Relaxed structures: BaGeO3

The crystal structure of BaGeO3 was changed from Pm-3m to P212121 or C2/m. The composition was held, and the atoms and the lattice relaxed within each structure's symmetry.

BaGeO3 (Pm-3m), started as Pm-3m, unstable to distortion according to a learned potential, relaxed in WC (SIESTA):
{"group": "Pm-3m", "cell": {"a": 3.945}, "sites": [["Ba", "1b", 0.5, 0.5, 0.5], ["Ge", "1a", 0, 0, 0], ["O", "3d", 0, 0, 0.5]]}

BaGeO3 (P212121), relaxed in WC (SIESTA):
{"group": "P2_12_12_1", "cell": {"a": 4.566, "b": 5.712, "c": 12.881}, "sites": [["Ba", "4a", 0.2259, 0.1796, 0.3622], ["Ge", "4a", 0.1767, 0.8078, 0.577], ["O", "4a", 0.2258, 0.2895, 0.9453], ["O", "4a", 0.2357, 0.1103, 0.5859], ["O", "4a", 0.2412, 0.6105, 0.6784]]}
